Relaxed structures from a DFT study of interstitial Fe in WS2 (P63/mmc)

They can include metastable forms and reference structures, such as a clean host or a free molecule. Learned potentials proposed many of the starting structures, and made any amorphous part.

A periodic cell (FeS36W18, charge +2, net moment 4 μB), relaxed in DD-RSH-CAM:
55
Lattice="9.5115 0 0 4.7557 8.2372 0 0 0 12.4942" pbc="T T T"
S 1.585 0.921 1.616
S 4.764 0.918 1.643
S 7.928 0.92 1.619
S 3.17 3.671 1.638
S 6.345 3.663 1.645
S 9.512 3.666 1.607
S 4.757 6.414 1.617
S 7.926 6.413 1.606
S 11.1 6.415 1.604
W 3.158 1.826 3.183
W 6.35 1.824 3.191
W 9.508 1.834 3.162
W 4.752 4.589 3.186
W 7.938 4.586 3.158
W 11.078 4.586 3.157
W 6.34 7.322 3.162
W 9.508 7.306 3.158
W 12.677 7.322 3.163
S 1.58 0.916 4.717
S 4.755 0.905 4.719
S 7.939 0.914 4.721
S 3.159 3.673 4.715
S 6.355 3.675 4.718
S 9.513 3.673 4.712
S 4.758 6.42 4.718
S 7.932 6.41 4.712
S 11.093 6.408 4.713
S 3.156 1.817 7.77
S 6.352 1.819 7.772
S 9.509 1.819 7.776
S 4.756 4.586 7.769
S 7.931 4.575 7.77
S 11.083 4.578 7.766
S 6.335 7.319 7.776
S 9.509 7.309 7.769
S 12.685 7.32 7.775
W 1.573 0.905 9.33
W 4.759 0.902 9.302
W 7.944 0.906 9.33
W 3.161 3.668 9.296
W 6.353 3.666 9.305
W 9.514 3.658 9.325
W 4.759 6.423 9.329
W 7.927 6.407 9.326
W 11.101 6.407 9.325
S 3.166 1.829 10.841
S 6.342 1.821 10.85
S 4.747 4.574 10.845
S 9.51 1.826 10.881
S 7.926 4.571 10.871
S 11.095 4.571 10.869
S 6.34 7.315 10.881
S 9.51 7.315 10.871
S 12.678 7.314 10.884
Fe 4.753 2.742 12.491

A periodic cell (FeS36W18, charge +2, atomic moments summing to 3.9 μB), relaxed in r2SCAN+rVV10:
55
Lattice="9.5115 0 0 4.7557 8.2372 0 0 0 12.4942" pbc="T T T"
S 1.584 0.915 1.596
S 4.755 0.914 1.588
S 7.924 0.914 1.588
S 3.155 3.666 1.61
S 6.34 3.66 1.578
S 9.521 3.669 1.604
S 4.753 6.406 1.579
S 7.929 6.407 1.575
S 11.095 6.409 1.592
W 6.332 1.828 3.143
W 4.76 4.576 3.137
W 7.904 4.578 3.138
W 6.334 7.3 3.137
W 9.5 7.315 3.146
W 12.676 7.315 3.145
W 3.17 1.818 3.161
W 9.495 1.821 3.159
W 11.085 4.586 3.174
S 1.582 0.902 4.705
S 4.759 0.912 4.709
S 7.92 0.912 4.708
S 3.181 3.665 4.708
S 6.34 3.665 4.703
S 9.497 3.664 4.71
S 4.761 6.402 4.703
S 7.918 6.402 4.705
S 11.095 6.419 4.715
S 3.185 1.827 7.777
S 6.343 1.826 7.785
S 9.501 1.827 7.78
S 4.762 4.578 7.78
S 7.923 4.579 7.779
S 11.1 4.589 7.783
S 6.343 7.309 7.773
S 9.52 7.326 7.783
S 12.677 7.326 7.785
W 1.596 0.905 9.314
W 4.778 0.913 9.349
W 3.187 3.67 9.329
W 6.35 3.663 9.345
W 9.512 3.673 9.326
W 4.761 6.413 9.342
W 7.938 6.413 9.342
W 7.922 0.915 9.351
W 11.104 6.428 9.351
S 3.162 1.822 10.882
S 6.342 1.831 10.91
S 9.527 1.825 10.879
S 4.758 4.577 10.899
S 7.927 4.577 10.9
S 11.097 4.576 10.892
S 6.342 7.32 10.895
S 9.509 7.321 10.912
S 12.685 7.322 10.909
Fe 1.592 2.745 12.491
